Relaxed structures: Mn3GaC

In Mn3GaC, every Ga atom was replaced by Al or In. Each began in the structure of Mn3GaC, and the atoms and the lattice relaxed within its symmetry.

Mn3GaC (Pm-3m), spin-polarized, relaxed in PBE (VASP):
{"group": "Pm-3m", "cell": {"a": 3.809}, "sites": [["C", "1b", 0.5, 0.5, 0.5], ["Ga", "1a", 0, 0, 0], ["Mn", "3c", 0, 0.5, 0.5]]}

Mn3GaC (Pm-3m), spin-polarized, relaxed in WC (GPAW):
{"group": "Pm-3m", "cell": {"a": 3.778}, "sites": [["C", "1b", 0.5, 0.5, 0.5], ["Ga", "1a", 0, 0, 0], ["Mn", "3c", 0, 0.5, 0.5]]}

Mn3GaC (Pm-3m), spin-polarized, relaxed in r2SCAN+rVV10 (VASP) (doubtful):
{"group": "Pm-3m", "cell": {"a": 3.961}, "sites": [["C", "1b", 0.5, 0.5, 0.5], ["Ga", "1a", 0, 0, 0], ["Mn", "3c", 0, 0.5, 0.5]]}

Mn3AlC (Pm-3m), spin-polarized, relaxed in WC (GPAW):
{"group": "Pm-3m", "cell": {"a": 3.773}, "sites": [["Al", "1a", 0, 0, 0], ["C", "1b", 0.5, 0.5, 0.5], ["Mn", "3c", 0, 0.5, 0.5]]}

Mn3AlC (Pm-3m), spin-polarized, relaxed in r2SCAN+rVV10 (VASP) (doubtful):
{"group": "Pm-3m", "cell": {"a": 3.954}, "sites": [["Al", "1a", 0, 0, 0], ["C", "1b", 0.5, 0.5, 0.5], ["Mn", "3c", 0, 0.5, 0.5]]}

Mn3InC (Pm-3m), spin-polarized, relaxed in PBE (VASP):
{"group": "Pm-3m", "cell": {"a": 3.943}, "sites": [["C", "1b", 0.5, 0.5, 0.5], ["In", "1a", 0, 0, 0], ["Mn", "3c", 0, 0.5, 0.5]]}

Mn3InC (Pm-3m), spin-polarized, relaxed in WC (GPAW) (doubtful):
{"group": "Pm-3m", "cell": {"a": 3.874}, "sites": [["C", "1b", 0.5, 0.5, 0.5], ["In", "1a", 0, 0, 0], ["Mn", "3c", 0, 0.5, 0.5]]}

Mn3InC (Pm-3m), spin-polarized, relaxed in r2SCAN+rVV10 (VASP) (doubtful):
{"group": "Pm-3m", "cell": {"a": 4.058}, "sites": [["C", "1b", 0.5, 0.5, 0.5], ["In", "1a", 0, 0, 0], ["Mn", "3c", 0, 0.5, 0.5]]}

Mn3AlC (Pm-3m), held on the lattice of Mn3GaC, spin-polarized, relaxed in PBE (VASP):
{"group": "Pm-3m", "cell": {"a": 3.809}, "sites": [["Al", "1a", 0, 0, 0], ["C", "1b", 0.5, 0.5, 0.5], ["Mn", "3c", 0, 0.5, 0.5]]}

Mn3AlC (Pm-3m), held on the lattice of Mn3GaC, spin-polarized, relaxed in WC (GPAW):
{"group": "Pm-3m", "cell": {"a": 3.778}, "sites": [["Al", "1a", 0, 0, 0], ["C", "1b", 0.5, 0.5, 0.5], ["Mn", "3c", 0, 0.5, 0.5]]}

Mn3AlC (Pm-3m), held on the lattice of Mn3GaC, spin-polarized, relaxed in r2SCAN+rVV10 (VASP) (doubtful):
{"group": "Pm-3m", "cell": {"a": 3.961}, "sites": [["Al", "1a", 0, 0, 0], ["C", "1b", 0.5, 0.5, 0.5], ["Mn", "3c", 0, 0.5, 0.5]]}
